Relaxed structures: AlCu

The amount of Ga in AlCu was varied, by putting it in place of one Cu atom (site 2 of 3) in cells of 30, 20 and 10 atoms. In each cell the atoms and the lattice relaxed.

AlCu (C2/m), relaxed in HSEsol:
{"group": "C2/m", "cell": {"a": 11.957, "b": 4.057, "c": 6.831, "beta": 124.79}, "sites": [["Al", "2d", 0, 0.5, 0.5], ["Al", "4i", 0.1219, 0.5, 0.2378], ["Al", "4i", 0.1559, 0, 0.8518], ["Cu", "2a", 0, 0, 0], ["Cu", "4i", 0.1092, 0, 0.4468], ["Cu", "4i", 0.2417, 0.5, 0.7219]]}

Ga substituting for Cu (site 2 of 3) in AlCu (C2/m), 6.67% Ga, relaxed in r2SCAN:
30
Lattice="-3.9917 0 5.6377 6.05 6.1225 -0.0215 -6.05 6.1225 0.0215" pbc="T T T"
Cu 6.024 6.123 -0.002
Al 3.48 6.123 0.825
Al -2.477 4.081 0.855
Al -2.477 8.164 0.855
Al 0.614 2.107 1.275
Al 0.614 10.138 1.275
Al 0.502 6.123 1.399
Cu 2.04 4.109 1.529
Cu 2.04 8.136 1.529
Cu -4.025 6.123 1.572
Cu -0.469 4.058 2.503
Ga -6.449 6.123 2.492
Cu -0.469 8.187 2.503
Al -1.982 6.123 2.812
Al -2.036 2.064 2.864
Al -2.036 10.181 2.864
Cu -3.533 4.086 3.13
Cu 2.498 6.123 3.133
Cu -3.533 8.159 3.13
Cu -6.02 4.115 4.09
Cu 0.034 6.123 4.091
Cu -6.02 8.13 4.09
Al -4.547 2.049 4.28
Al -4.407 6.123 4.336
Al -4.547 10.196 4.28
Al -1.51 4.087 4.773
Al -7.614 6.123 4.838
Al -1.51 8.158 4.773
Cu -4.001 4.094 5.634
Cu -4.001 8.151 5.634

Ga substituting for Cu (site 2 of 3) in AlCu (C2/m), 6.67% Ga, relaxed in PBEsol:
30
Lattice="-3.9779 0 5.6215 6.0393 6.1131 -0.0142 -6.0393 6.1131 0.0142" pbc="T T T"
Cu 6.008 6.113 0.008
Al -2.46 4.073 0.846
Al 3.485 6.113 0.822
Al -2.46 8.154 0.846
Al 0.621 2.102 1.261
Al 0.621 10.124 1.261
Al 0.507 6.113 1.39
Cu 2.034 4.104 1.538
Cu 2.034 8.122 1.538
Cu -4.021 6.113 1.575
Cu -0.458 4.05 2.502
Ga -6.432 6.113 2.488
Cu -0.458 8.176 2.502
Al -1.975 6.113 2.8
Al -2.03 2.063 2.857
Al -2.03 10.163 2.857
Cu -3.531 4.081 3.114
Cu 2.496 6.113 3.126
Cu -3.531 8.145 3.114
Cu -6 4.108 4.065
Cu 0.042 6.113 4.07
Cu -6 8.118 4.065
Al -4.539 2.045 4.275
Al -4.4 6.113 4.33
Al -4.539 10.181 4.275
Al -1.513 4.082 4.765
Al -7.606 6.113 4.827
Al -1.513 8.144 4.765
Cu -3.987 4.088 5.617
Cu -3.987 8.138 5.617

Ga substituting for Cu (site 2 of 3) in AlCu (C2/m), 6.67% Ga, relaxed in HSE06:
30
Lattice="-4.0089 0 5.6741 6.0873 6.1666 -0.0137 -6.0873 6.1666 0.0137" pbc="T T T"
Cu 6.058 6.167 0.007
Al -2.492 4.11 0.848
Al 3.501 6.167 0.83
Al -2.492 8.223 0.848
Al 0.625 2.123 1.263
Al 0.625 10.21 1.263
Al 0.502 6.167 1.398
Cu 2.052 4.139 1.552
Cu -4.054 6.167 1.588
Cu 2.052 8.194 1.552
Cu -0.474 4.086 2.527
Ga -6.491 6.167 2.507
Cu -0.474 8.247 2.527
Al -1.99 6.167 2.827
Al -2.046 2.077 2.885
Al -2.046 10.256 2.885
Cu -3.545 4.115 3.142
Cu -3.545 8.218 3.142
Cu 2.518 6.167 3.156
Cu -6.048 4.148 4.103
Cu 0.039 6.167 4.114
Cu -6.048 8.185 4.103
Al -4.573 2.063 4.323
Al -4.573 10.27 4.323
Al -4.42 6.167 4.373
Al -1.511 4.118 4.816
Al -1.511 8.215 4.816
Al -7.656 6.167 4.876
Cu -4.018 4.125 5.669
Cu -4.018 8.209 5.669

Ga substituting for Cu (site 2 of 3) in AlCu (C2/m), 6.67% Ga, relaxed in HSEsol:
30
Lattice="-3.9714 0 5.6171 6.0351 6.1156 -0.0102 -6.0351 6.1156 0.0102" pbc="T T T"
Cu 6.005 6.116 0.012
Al -2.463 4.076 0.837
Al 3.477 6.116 0.824
Al -2.463 8.155 0.837
Al 0.623 2.107 1.255
Al 0.623 10.124 1.255
Al 0.505 6.116 1.387
Cu 2.032 4.105 1.544
Cu 2.032 8.126 1.544
Cu -4.021 6.116 1.577
Cu -0.466 4.054 2.503
Ga -6.43 6.116 2.481
Cu -0.466 8.177 2.503
Al -1.972 6.116 2.799
Al -2.025 2.061 2.854
Al -2.025 10.17 2.854
Cu -3.516 4.082 3.108
Cu 2.496 6.116 3.127
Cu -3.516 8.15 3.108
Cu -5.991 4.114 4.053
Cu 0.043 6.116 4.069
Cu -5.991 8.117 4.053
Al -4.535 2.046 4.276
Al -4.386 6.116 4.329
Al -4.535 10.185 4.276
Al -1.502 4.084 4.769
Al -7.593 6.116 4.826
Al -1.502 8.147 4.769
Cu -3.98 4.09 5.612
Cu -3.98 8.141 5.612

Ga substituting for Cu (site 2 of 3) in AlCu (C2/m), 10% Ga, relaxed in r2SCAN:
20
Lattice="6.078 -2.0389 -0.0387 2.0538 2.0444 5.6343 -4.025 -4.0747 5.6662" pbc="T T T"
Cu 2.054 -0.005 1.499
Ga 5.666 -2.022 2.44
Cu 2.505 -2.034 3.129
Cu 0.013 -2.004 4.089
Al 1.499 -4.076 4.26
Al 1.621 0.008 4.333
Al -1.519 -4.072 4.779
Al 4.472 -2.045 4.798
Cu 2.053 -6.105 5.636
Cu 2.005 -2.04 5.635
Al 5.562 -0.004 6.45
Al -0.442 -2.025 6.505
Al 2.669 -4.011 6.907
Al 2.627 -0.06 6.968
Cu 4.106 -2.029 7.185
Cu 1.586 -2.046 8.145
Al 0.011 -4.032 8.491
Al 0.008 -0.031 8.513
Cu -1.527 -2.035 8.788
Cu 2.07 -4.099 9.734

Ga substituting for Cu (site 2 of 3) in AlCu (C2/m), 10% Ga, relaxed in PBEsol:
20
Lattice="6.064 -2.037 -0.0321 2.0546 2.0408 5.6259 -4.0103 -4.0726 5.6537" pbc="T T T"
Cu 2.048 -0.006 1.506
Ga 5.662 -2.019 2.45
Cu 2.499 -2.031 3.123
Cu 0.022 -2.003 4.073
Al 1.494 -4.074 4.264
Al 1.615 0.007 4.337
Al -1.522 -4.07 4.774
Al 4.457 -2.045 4.802
Cu 2.053 -6.1 5.63
Cu 2.003 -2.04 5.628
Al 5.569 -0.006 6.439
Al -0.425 -2.026 6.489
Al 2.675 -4.011 6.885
Al 2.633 -0.06 6.95
Cu 4.1 -2.028 7.189
Cu 1.6 -2.046 8.138
Al 0.019 -4.029 8.476
Al 0.016 -0.036 8.5
Cu -1.524 -2.037 8.766
Cu 2.078 -4.098 9.709

Ga substituting for Cu (site 2 of 3) in AlCu (C2/m), 10% Ga, relaxed in HSE06:
20
Lattice="6.1137 -2.0551 -0.0321 2.0714 2.058 5.6787 -4.0417 -4.1053 5.7057" pbc="T T T"
Cu 2.067 -0.007 1.517
Ga 5.7 -2.036 2.473
Cu 2.527 -2.05 3.152
Cu 0.019 -2.017 4.113
Al 1.511 -4.108 4.312
Al 1.645 0.007 4.382
Al -1.518 -4.105 4.821
Al 4.504 -2.063 4.853
Cu 2.071 -6.153 5.682
Cu 2.02 -2.055 5.681
Al -0.439 -2.04 6.545
Al 5.6 -0.008 6.497
Al 2.699 -4.044 6.935
Al 2.646 -0.062 7.01
Cu 4.133 -2.044 7.256
Cu 1.601 -2.063 8.216
Al 0.022 -4.062 8.554
Al 0.016 -0.034 8.582
Cu -1.526 -2.052 8.845
Cu 2.095 -4.135 9.804

Ga substituting for Cu (site 2 of 3) in AlCu (C2/m), 10% Ga, relaxed in HSEsol:
20
Lattice="6.0603 -2.0372 -0.0281 2.0569 2.0405 5.6246 -4.004 -4.0725 5.6486" pbc="T T T"
Cu 2.044 -0.007 1.513
Ga 5.656 -2.02 2.454
Cu 2.505 -2.033 3.121
Cu 0.024 -2.001 4.067
Al 1.496 -4.074 4.269
Al 1.627 0.007 4.339
Al -1.511 -4.071 4.776
Al 4.463 -2.045 4.809
Cu 2.054 -6.102 5.631
Cu 2.007 -2.039 5.626
Al 5.563 -0.008 6.436
Al -0.426 -2.024 6.48
Al 2.679 -4.009 6.875
Al 2.631 -0.063 6.946
Cu 4.099 -2.028 7.194
Cu 1.595 -2.046 8.138
Al 0.027 -4.028 8.468
Al 0.022 -0.036 8.496
Cu -1.51 -2.036 8.759
Cu 2.085 -4.101 9.702

Ga substituting for Cu (site 2 of 3) in AlCu (C2/m), 20% Ga, relaxed in r2SCAN:
10
Lattice="0 -4.0609 0 -6.2609 2.0305 0.1491 -2.012 -2.0305 -5.631" pbc="T T T"
Cu -2.071 -2.03 -5.604
Al -4.652 -2.03 -4.706
Al -7.541 -2.03 -4.263
Cu -6.136 0 -4.015
Ga -2.498 -2.03 -3.139
Al -4.243 0 -2.608
Cu -5.782 -2.03 -2.363
Cu -2.085 -4.061 -1.512
Al -6.725 0 -1.186
Al -3.768 -2.03 -0.756

Ga substituting for Cu (site 2 of 3) in AlCu (C2/m), 20% Ga, relaxed in PBEsol:
10
Lattice="0 -4.061 0 -6.2412 2.0305 0.1387 -2.015 -2.0305 -5.6301" pbc="T T T"
Cu -2.084 -2.03 -5.6
Al -4.63 -2.03 -4.72
Al -7.516 -2.03 -4.292
Cu -6.129 0 -4.008
Ga -2.484 -2.03 -3.133
Al -4.231 0 -2.607
Cu -5.776 -2.03 -2.377
Cu -2.069 -4.061 -1.527
Al -0.473 -2.03 -1.324
Al -3.775 -2.03 -0.753

Ga substituting for Cu (site 2 of 3) in AlCu (C2/m), 20% Ga, relaxed in HSE06:
10
Lattice="0 -4.0844 0 -6.326 2.0422 0.1677 -2.0172 -2.0422 -5.674" pbc="T T T"
Cu -2.091 -2.042 -5.64
Al -4.682 -2.042 -4.739
Al -7.586 -2.042 -4.312
Cu -6.185 0 -4.026
Ga -2.516 -2.042 -3.156
Al -4.285 0 -2.597
Cu -5.842 -2.042 -2.368
Cu -2.094 -4.084 -1.533
Al -6.794 0 -1.171
Al -3.81 -2.042 -0.742

Ga substituting for Cu (site 2 of 3) in AlCu (C2/m), 20% Ga, relaxed in HSEsol:
10
Lattice="0 -4.0552 0 -6.254 2.0276 0.1466 -2.0119 -2.0276 -5.6226" pbc="T T T"
Cu -2.082 -2.028 -5.59
Al -4.637 -2.028 -4.708
Al -7.521 -2.028 -4.282
Cu -6.136 0 -3.995
Ga -2.493 -2.028 -3.127
Al -4.239 0 -2.598
Cu -5.784 -2.028 -2.366
Cu -2.072 -4.055 -1.53
Al -6.722 0 -1.177
Al -3.778 -2.028 -0.745
